Relaxed structures: BaCaTi2O6

Biaxial strain was applied to BaCaTi2O6 in the (100) plane. Positive strain is tensile. Indices refer to the conventional cell of the ordered crystal (Imm2). On the cubic axes of the simpler crystal in which Ca and Ba aren't told apart, (100) is of the type {110}. The atoms and the rest of the lattice relaxed, so that the only stress is the imposed one.

BaCaTi2O6 (Imm2), -1% biaxial strain in the (100) plane, relaxed in PBEsol (VASP):
{"group": "Imm2", "cell": {"a": 5.55, "b": 7.724, "c": 5.592}, "sites": [["Ba", "2b", 0, 0.5, 0.9998], ["Ca", "2a", 0, 0, 0.016], ["O", "2a", 0, 0, 0.5559], ["O", "2b", 0, 0.5, 0.4635], ["O", "8e", 0.2399, 0.2238, 0.2272], ["Ti", "4d", 0, 0.2513, 0.5078]]}

BaCaTi2O6 (Imm2), +1% biaxial strain in the (100) plane, relaxed in PBEsol (VASP):
{"group": "Imm2", "cell": {"a": 5.534, "b": 7.88, "c": 5.705}, "sites": [["Ba", "2b", 0, 0.5, 0.0055], ["Ca", "2a", 0, 0, 0.0647], ["O", "2a", 0, 0, 0.4923], ["O", "2b", 0, 0.5, 0.4718], ["O", "8e", 0.2455, 0.2357, 0.2244], ["Ti", "4d", 0, 0.2529, 0.5139]]}

BaCaTi2O6 (Imm2), +2% biaxial strain in the (100) plane, relaxed in PBEsol (VASP):
{"group": "Imm2", "cell": {"a": 5.511, "b": 7.958, "c": 5.761}, "sites": [["Ba", "2b", 0, 0.5, 0.0073], ["Ca", "2a", 0, 0, 0.0711], ["O", "2a", 0, 0, 0.4895], ["O", "2b", 0, 0.5, 0.4717], ["O", "8e", 0.2457, 0.2357, 0.2226], ["Ti", "4d", 0, 0.2536, 0.5148]]}

BaCaTi2O6 (Imm2), +2% biaxial strain in the (100) plane, other dimensions held, relaxed in PBEsol (VASP):
{"group": "Imm2", "cell": {"a": 5.559, "b": 7.958, "c": 5.761}, "sites": [["Ba", "2b", 0, 0.5, 0.0075], ["Ca", "2a", 0, 0, 0.0724], ["O", "2a", 0, 0, 0.489], ["O", "2b", 0, 0.5, 0.4714], ["O", "8e", 0.2463, 0.2356, 0.222], ["Ti", "4d", 0, 0.2537, 0.5158]]}
